Relaxed structures: YSc2N3

In YSc2N3, one Y atom in 6 was replaced by Ti or Hf. All runs used one cell of 36 atoms, in which the atoms and the lattice relaxed.

Ti substituting for Y in YSc2N3 (P-3m1), 1 in 6, relaxed in PBEsol (VASP):
{"group": "P31m", "cell": {"a": 5.597, "c": 15.793}, "sites": [["N", "1a", 0, 0, 0.0837], ["N", "1a", 0, 0, 0.5761], ["N", "2b", "1/3", "2/3", 0.0845], ["N", "2b", "1/3", "2/3", 0.5751], ["N", "3c", 0, 0.3116, 0.2468], ["N", "3c", 0, 0.3332, 0.7593], ["N", "3c", 0, 0.6666, 0.9218], ["N", "3c", 0, 0.6892, 0.4126], ["Sc", "1a", 0, 0, 0.8403], ["Sc", "2b", "1/3", "2/3", 0.8403], ["Sc", "3c", 0, 0.3291, 0.4971], ["Sc", "3c", 0, 0.334, 0.0013], ["Sc", "3c", 0, 0.6712, 0.1625], ["Ti", "1a", 0, 0, 0.3304], ["Y", "2b", "1/3", "2/3", 0.3297], ["Y", "3c", 0, 0.6662, 0.6687]]}

Hf substituting for Y in YSc2N3 (P-3m1), 1 in 6, relaxed in PBEsol (VASP):
{"group": "P31m", "cell": {"a": 5.617, "c": 15.843}, "sites": [["Hf", "1a", 0, 0, 0.33], ["N", "1a", 0, 0, 0.0826], ["N", "1a", 0, 0, 0.5772], ["N", "2b", "1/3", "2/3", 0.0834], ["N", "2b", "1/3", "2/3", 0.5763], ["N", "3c", 0, 0.3174, 0.4146], ["N", "3c", 0, 0.3334, 0.9214], ["N", "3c", 0, 0.6668, 0.7597], ["N", "3c", 0, 0.6825, 0.2449], ["Sc", "1a", 0, 0, 0.8402], ["Sc", "2b", "1/3", "2/3", 0.8402], ["Sc", "3c", 0, 0.3311, 0.1606], ["Sc", "3c", 0, 0.6666, 0.0004], ["Sc", "3c", 0, 0.6688, 0.499], ["Y", "2b", "1/3", "2/3", 0.3298], ["Y", "3c", 0, 0.3335, 0.6696]]}
